Relaxed structures: KTiSe2

Biaxial strain was applied to KTiSe2 in the (0001) plane. Positive strain is tensile. Indices refer to the conventional cell of the ordered crystal (R3m). The atoms and the rest of the lattice relaxed, so that the only stress is the imposed one.

KTiSe2 (R3m), -3% biaxial strain in the (0001) plane, spin-polarized, relaxed in PBEsol (GPAW):
{"group": "R3m", "cell": {"a": 3.622, "c": 23.302}, "sites": [["K", "3a", 0, 0, 0.8183], ["Se", "3a", 0, 0, 0.3848], ["Se", "3a", 0, 0, 0.5882], ["Ti", "3a", 0, 0, 0.9867]]}

KTiSe2 (R3m), -4.5% biaxial strain in the (0001) plane, spin-polarized, relaxed in PBEsol (GPAW):
{"group": "R3m", "cell": {"a": 3.566, "c": 23.532}, "sites": [["K", "3a", 0, 0, 0.1816], ["Se", "3a", 0, 0, 0.412], ["Se", "3a", 0, 0, 0.615], ["Ti", "3a", 0, 0, 0.0134]]}

KTiSe2 (R3m), -4.5% biaxial strain in the (0001) plane, other dimensions held, spin-polarized, relaxed in PBEsol (GPAW):
{"group": "R3m", "cell": {"a": 3.566, "c": 22.853}, "sites": [["K", "3a", 0, 0, 0.1817], ["Se", "3a", 0, 0, 0.413], ["Se", "3a", 0, 0, 0.614], ["Ti", "3a", 0, 0, 0.0133]]}
